Computed properties of Ca2MgTe2S (Immm)

This crystal was built from Ca2MgS3 (Immm) by replacing 66.7% of the S by Te in an ordered pattern.

Method
The geometry is from r2SCAN (500 eV cutoff) under symmetry constraints. Single-point runs followed with the hybrid HSE06. Values from PBEsol and the machine-learned potential SevenNet-0 follow a separate relaxation.

Computing times, on virtual CPUs of a shared AMD EPYC server
Method | k-points | One run
r2SCAN | 7×7×7 | 54 s on 1 CPU
PBEsol | 7×7×7 | 34 s on 1 CPU
r2SCAN+D4 | 7×7×7 | 30 s on 1 CPU
HSE06 | 4×4×4 | 56 s on 1 CPU
DD-r2SCANH | 4×4×4 | 53 s on 2 CPUs
SevenNet-0 | n/a | under 1 s on 1 CPU
One run is the wall time to compute the 6-atom cell from scratch, at fixed geometry with those k-points, plus any analysis of its bands, orbitals and charges, which differs between methods. One run of DD-r2SCANH leaves out the run for its permittivity.

Spin-orbit coupling is left out of the properties listed below, though the crystal holds Te. The formation energy's elemental references include the S8 molecule.

Structure
The crystal is orthorhombic (Immm). Its primitive cell in extended XYZ format, in Å:
6
Lattice="-4.1759 0 0 0 -6.2291 0 -2.0879 -3.1145 6.3817" pbc="T T T"
Mg 0 0 0
S 0 -3.115 0
Te -2.088 -6.229 2.023
Te -4.176 -3.115 4.359
Ca -4.176 -6.229 4.484
Ca -2.088 -3.115 1.898

Ca has 2 S at 2.82 and 4 Te at 3.12 to 3.23 Å; Mg has 4 Te at 2.91 Å.

Properties
Property | r2SCAN | HSE06 | PBEsol | SevenNet-0
Band gap (eV) | 2.40 | 2.77 | 1.82 | n/a
Formation energy (eV/atom) | −1.742 | n/a | −1.516 | −1.503
Volume per atom (Å³) | 27.67 | n/a | 26.76 | 28.19
Bulk modulus (GPa) | n/a | n/a | 47 | 43
Harmonic-mean hole mass (m_e) | 0.65 | n/a | 0.63 | n/a
Long-wavelength refractive index | 2.40 | n/a | 2.58 | n/a
Shear modulus (GPa) | n/a | n/a | 29 | 22
Debye temperature from elasticity (K) | n/a | n/a | 296 | 261

In r2SCAN the gap is direct; the valence edge is mainly Te p; the conduction edge is mainly Ca d.

Stability
At 0 K, r2SCAN finds it unstable, with imaginary vibration at the zone centre (down to 162i cm⁻¹).